Relaxed structures: Ga2GeTe

Films of Ga2GeTe with (110) faces were cut to different thicknesses. Each has the bulk's composition, and bare surfaces. Indices refer to the conventional cell of the ordered crystal (I-42d). The in-plane lattice was held at the bulk's, and all atoms relaxed.

The (110) surface of Ga2GeTe (I-42d), 4.2 Å film, relaxed in HSE06:
8
Lattice="7.3316 0.0018 0 -2.4575 6.9075 0 0 0 15.4616" pbc="T T F"
Ge 5.895 3.454 6.231
Te 3.489 0.202 6.614
Ga -1.12 5.648 7.264
Ga 3.931 2.788 7.593
Ga 0.265 2.787 7.868
Ga 2.546 5.649 8.197
Te 7.155 0.203 8.848
Ge 2.229 3.453 9.231

The (110) surface of Ga2GeTe (I-42d), 4.2 Å film, relaxed in PBEsol:
8
Lattice="7.2868 0 0 -2.4442 6.8647 0 0 0 15.4616" pbc="T T F"
Ge 5.846 3.428 6.231
Te 3.474 0.211 6.613
Ga -1.105 5.604 7.273
Ga 3.903 2.77 7.603
Ga 0.26 2.77 7.859
Ga 2.539 5.604 8.188
Te 7.117 0.211 8.848
Ge 2.203 3.428 9.231

The (110) surface of Ga2GeTe (I-42d), 4.2 Å film, relaxed in r2SCAN:
8
Lattice="7.3079 0.0036 0 -2.4478 6.8858 0 0 0 15.4616" pbc="T T F"
Ge 5.874 3.451 6.259
Te 3.479 0.202 6.6
Ga -1.109 5.628 7.276
Ga 3.914 2.777 7.588
Ga 0.26 2.775 7.873
Ga 2.545 5.63 8.186
Te 7.133 0.204 8.861
Ge 2.22 3.45 9.203

The (110) surface of Ga2GeTe (I-42d), 8.4 Å film, relaxed in HSE06:
16
Lattice="7.3316 0.0018 0 -2.4575 6.9075 0 0 0 19.662" pbc="T T F"
Ge 6.147 3.291 6.195
Te 3.618 0.098 6.548
Ga -1.05 5.588 7.087
Ga 3.965 2.742 7.227
Ga 0.009 2.799 8.361
Te 7.225 0.066 8.839
Ge 2.309 3.573 8.806
Ga 2.168 6.027 8.876
Ga 3.397 2.574 10.786
Te 5.996 3.52 10.823
Ge 3.538 0.119 10.856
Ga -1.22 6.253 11.301
Ga 2.736 6.196 12.435
Ga 0.179 2.134 12.575
Te 2.389 3.552 13.114
Ge 4.918 6.744 13.467

The (110) surface of Ga2GeTe (I-42d), 8.4 Å film, relaxed in PBEsol:
16
Lattice="7.2868 0 0 -2.4442 6.8647 0 0 0 19.662" pbc="T T F"
Ge 6.116 3.245 6.228
Te 3.601 0.109 6.556
Ga -1.022 5.529 7.12
Ga 3.942 2.725 7.263
Ga -0.011 2.791 8.406
Te 7.18 0.06 8.845
Ge 2.282 3.562 8.816
Ga 2.148 6.005 8.881
Ge 3.504 0.13 10.846
Ga 3.37 2.572 10.781
Te 5.958 3.493 10.817
Ga -1.233 6.223 11.256
Ga 2.72 6.158 12.399
Ga 0.2 2.096 12.542
Te 2.379 3.542 13.106
Ge 4.894 6.677 13.434

The (110) surface of Ga2GeTe (I-42d), 8.4 Å film, relaxed in r2SCAN:
16
Lattice="7.3079 0.0036 0 -2.4478 6.8858 0 0 0 19.662" pbc="T T F"
Ge 6.124 3.283 6.226
Te 3.611 0.093 6.549
Ga -1.042 5.566 7.09
Ga 3.949 2.728 7.233
Ga 0.007 2.805 8.378
Te 7.203 0.073 8.832
Ge 2.304 3.562 8.804
Ga 2.163 6.005 8.887
Ga 3.387 2.563 10.775
Te 5.979 3.516 10.83
Ge 3.528 0.119 10.858
Ga -1.217 6.248 11.284
Ga 2.725 6.171 12.429
Ga 0.182 2.123 12.572
Te 2.387 3.536 13.113
Ge 4.901 6.726 13.436

The (110) surface of Ga2GeTe (I-42d), 12.6 Å film, relaxed in HSE06:
24
Lattice="7.3316 0.0018 0 -2.4575 6.9075 0 0 0 23.8625" pbc="T T F"
Ge -1.152 3.257 6.178
Te 3.684 0.057 6.579
Ga -0.997 5.558 7.044
Ga 4 2.721 7.222
Ga 0.018 2.807 8.369
Te 7.257 0.063 8.758
Ge 2.334 3.534 8.804
Ga 2.236 5.984 8.912
Ga 3.439 2.51 10.76
Te 6.023 3.496 10.789
Ge 3.599 0.062 10.871
Ga -1.185 6.225 11.078
Ga 2.48 6.225 12.785
Ge 7.265 0.063 12.991
Ga -0.227 2.509 13.102
Te 2.357 3.496 13.073
Ga -1.43 5.983 14.951
Te 3.591 0.062 15.104
Ge 6 3.535 15.058
Ga 3.683 2.808 15.494
Ga 0.335 2.72 16.64
Ga 2.669 5.558 16.819
Te 0.018 0.056 17.283
Ge 2.513 3.258 17.685

The (110) surface of Ga2GeTe (I-42d), 12.6 Å film, relaxed in PBEsol:
24
Lattice="7.2868 0 0 -2.4442 6.8647 0 0 0 23.8625" pbc="T T F"
Ge -1.145 3.223 6.214
Te 3.67 0.06 6.615
Ga -0.98 5.503 7.094
Ga 3.98 2.701 7.273
Ga 0.003 2.801 8.403
Te 7.213 0.067 8.775
Ge 2.31 3.515 8.83
Ga 2.226 5.953 8.935
Ga 3.417 2.495 10.771
Te 5.982 3.474 10.788
Ge 3.575 0.062 10.881
Ga -1.185 6.187 11.073
Ga 2.459 6.187 12.789
Ge 7.219 0.062 12.982
Ga -0.227 2.495 13.091
Te 2.338 3.474 13.074
Ga -1.417 5.953 14.927
Ge 5.954 3.515 15.033
Te 3.57 0.067 15.088
Ga 3.646 2.801 15.459
Ga 0.337 2.701 16.59
Ga 2.664 5.503 16.769
Te 0.027 0.06 17.247
Ge 2.499 3.223 17.648

The (110) surface of Ga2GeTe (I-42d), 12.6 Å film, relaxed in r2SCAN:
24
Lattice="7.3079 0.0036 0 -2.4478 6.8858 0 0 0 23.8625" pbc="T T F"
Ge -1.152 3.25 6.215
Te 3.675 0.05 6.583
Ga -0.992 5.535 7.06
Ga 3.983 2.705 7.23
Ga 0.019 2.811 8.388
Te 7.235 0.07 8.768
Ge 2.33 3.523 8.803
Ga 2.231 5.962 8.923
Ga 3.429 2.499 10.75
Te 6.005 3.489 10.802
Ge 3.586 0.063 10.87
Ga -1.179 6.213 11.087
Ga 2.475 6.215 12.776
Ge 7.24 0.065 12.992
Ga -0.225 2.498 13.113
Te 2.351 3.488 13.06
Ga -1.423 5.96 14.939
Te 3.581 0.068 15.094
Ge 5.984 3.525 15.06
Ga 3.673 2.813 15.475
Ga 0.329 2.703 16.632
Ga 2.662 5.537 16.803
Te 0.021 0.049 17.28
Ge 2.502 3.252 17.648

The (110) surface of Ga2GeTe (I-42d), 16.8 Å film, relaxed in HSE06:
32
Lattice="7.3316 0.0018 0 -2.4575 6.9075 0 0 0 28.0629" pbc="T T F"
Ge -1.124 3.238 6.177
Te 3.7 0.044 6.556
Ga -0.976 5.542 7.037
Ga 4.017 2.706 7.195
Ga 0.036 2.788 8.374
Te 7.274 0.044 8.756
Ge 2.355 3.525 8.772
Ga 2.249 5.973 8.892
Ga 3.473 2.497 10.714
Te 6.057 3.473 10.807
Ge 3.613 0.053 10.85
Ga -1.166 6.208 11.077
Ga 2.481 6.243 12.777
Ge 7.273 0.039 12.991
Te 2.368 3.511 12.997
Ga -0.179 2.482 13.129
Ga -1.407 5.936 14.934
Te 3.596 0.057 15.066
Ge 6.044 3.492 15.072
Ga 3.709 2.789 15.286
Ga 0.063 2.754 16.986
Ge 2.385 3.507 17.213
Te 7.285 0.019 17.256
Ga 2.244 5.951 17.349
Ga 3.478 2.519 19.171
Ge 3.583 0.072 19.291
Te 6.045 3.497 19.307
Ga -1.192 6.242 19.689
Ga 2.789 6.159 20.868
Ga 0.252 2.088 21.026
Te 2.471 3.498 21.507
Ge -2.353 6.692 21.886

The (110) surface of Ga2GeTe (I-42d), 16.8 Å film, relaxed in PBEsol:
32
Lattice="7.2868 0 0 -2.4442 6.8647 0 0 0 28.0629" pbc="T T F"
Ge -1.114 3.201 6.234
Te 3.684 0.049 6.599
Ga -0.958 5.485 7.103
Ga 3.996 2.684 7.258
Ga 0.022 2.778 8.43
Te 7.23 0.043 8.79
Ge 2.33 3.51 8.807
Ga 2.235 5.945 8.924
Ga 3.448 2.487 10.736
Te 6.017 3.447 10.828
Ge 3.589 0.058 10.87
Ga -1.162 6.168 11.09
Ga 2.461 6.206 12.785
Ge 7.23 0.032 12.998
Te 2.35 3.495 13.007
Ga -0.172 2.464 13.133
Ga -1.394 5.896 14.93
Te 3.572 0.062 15.056
Ge 6.007 3.465 15.065
Ga 3.683 2.774 15.278
Ga 0.06 2.736 16.973
Te 7.24 0.014 17.234
Ge 2.367 3.49 17.193
Ga 2.226 5.92 17.327
Ga 3.457 2.513 19.139
Ge 3.552 0.078 19.255
Te 6.008 3.475 19.273
Ga -1.2 6.21 19.633
Ga 2.774 6.117 20.805
Ga 0.264 2.053 20.96
Te 2.462 3.481 21.464
Ge -2.336 6.633 21.829

The (110) surface of Ga2GeTe (I-42d), 16.8 Å film, relaxed in r2SCAN:
32
Lattice="7.3079 0.0036 0 -2.4478 6.8858 0 0 0 28.0629" pbc="T T F"
Ge -1.124 3.23 6.22
Te 3.69 0.038 6.566
Ga -0.971 5.519 7.058
Ga 4.001 2.689 7.213
Ga 0.038 2.792 8.398
Te 7.252 0.05 8.769
Ge 2.351 3.514 8.78
Ga 2.244 5.951 8.911
Ga 3.46 2.486 10.715
Te 6.037 3.466 10.823
Ge 3.601 0.054 10.858
Ga -1.159 6.196 11.088
Ga 2.477 6.229 12.775
Ge 7.249 0.042 12.991
Te 2.361 3.502 13
Ga -0.179 2.472 13.141
Ga -1.403 5.915 14.922
Te 3.585 0.059 15.063
Ge 6.025 3.485 15.072
Ga 3.701 2.786 15.288
Ga 0.065 2.753 16.975
Te 7.261 0.023 17.239
Ge 2.378 3.497 17.205
Ga 2.236 5.929 17.348
Ga 3.468 2.508 19.152
Ge 3.574 0.071 19.282
Te 6.028 3.493 19.294
Ga -1.186 6.235 19.665
Ga 2.777 6.132 20.85
Ga 0.253 2.076 21.005
Te 2.466 3.481 21.497
Ge -2.348 6.673 21.843
